Crystal record: RbSr2TlI6 (R3)

This crystal was modelled from KBa2TlI6 (R3) by replacing K by Rb, then replacing Ba by Sr.

Method
The geometry is from HSE06 (our DFT code, 420 eV cutoff) under symmetry constraints. Values from r2SCAN (our DFT code) and r2SCAN+SOC (our DFT code) follow a separate relaxation.

Computing times, on virtual CPUs of a shared Intel Xeon server
Method | k-points | One run
HSE06 (our DFT code) | 3×3×3 | 4.7 min on 2 CPUs
r2SCAN (our DFT code) | 4×4×4 | 1.7 min on 2 CPUs
r2SCAN+SOC (our DFT code) | 4×4×4 | 3.6 min on 6 CPUs
HSE06+BSE (VASP) | 3×3×3 | not given
One run is the wall time to compute the 10-atom cell from scratch, at fixed geometry with those k-points, plus any analysis of its bands, orbitals and charges, which differs between methods. Semilocal runs correct the energies, forces and stresses of HSE06 (our DFT code) for a coarse k-mesh, and a single run's time leaves them out. The time of a method with +BSE in its name includes its semilocal bands and screening, but not the run whose gap it borrows.

The formation energy's elemental references include the I2 molecule.

Properties
Band gap (eV): HSE06 gives 4.65, r2SCAN gives 4.21, r2SCAN+SOC gives 3.70
Formation energy (eV/atom): HSE06 gives −1.687, r2SCAN gives −1.804, r2SCAN+SOC gives −1.774
Volume per atom (Å³): HSE06 gives 49.86, r2SCAN gives 49.33, r2SCAN+SOC gives 49.28
Harmonic-mean electron mass (m_e): r2SCAN gives 0.900
Harmonic-mean hole mass (m_e): r2SCAN gives 2.14

In HSE06 the gap is indirect. The machine-learned potential PET-OMAD-S+D3(BJ) disagrees on the volume per atom, giving 44.03 Å³. Excitons were added by the Bethe-Salpeter equation (HSE06+BSE, in VASP), on PBEsol bands moved rigidly to the gap of HSE06. In tests, such excitons' binding energies lay up to 35% above those of published calculations. The ions are held still. In a polar crystal their screening weakens the real binding, at times severalfold if it is well under 1 eV. The equation's k-mesh and limited bands can put its refractive index 5% off, or 10% near the absorption edge. HSE06's gap is often 1 to 3 eV too narrow in a wide-gap crystal, and about 1 eV in a thin film, which puts the excitons too low by as much, and an index up to 15% too high. In HSE06+BSE, the lowest direct exciton's binding energy is 0.81 eV, the lowest bright exciton's energy is 3.94 eV and the mean refractive index at 589 nm is 2.16. The binding energy counts from the smallest direct gap, and that exciton is bright.

Stability
At 0 K, HSE06 finds no imaginary vibration at the zone centre, though PBEsol in our DFT code finds a vibration that is very soft or unstable.

Structure
data_RbSr2TlI6
_symmetry_space_group_name_H-M 'R3'
_symmetry_Int_Tables_number 146
_cell_length_a 8.77
_cell_length_b 8.77
_cell_length_c 22.455
_cell_angle_alpha 90
_cell_angle_beta 90
_cell_angle_gamma 120
loop_
_atom_site_label
_atom_site_fract_x
_atom_site_fract_y
_atom_site_fract_z
Rb1 0 0 0.0123
I1 0.3463 0.0592 0.2233
I2 0.0169 0.6084 0.0583
Sr1 0 0 0.2976
Sr2 0 0 0.8011
Tl1 0 0 0.5019

Rb has 6 I at 3.66 to 3.80 Å; Sr has 6 I at 3.27 to 3.32 Å; Tl has 6 I at 3.56 to 3.60 Å.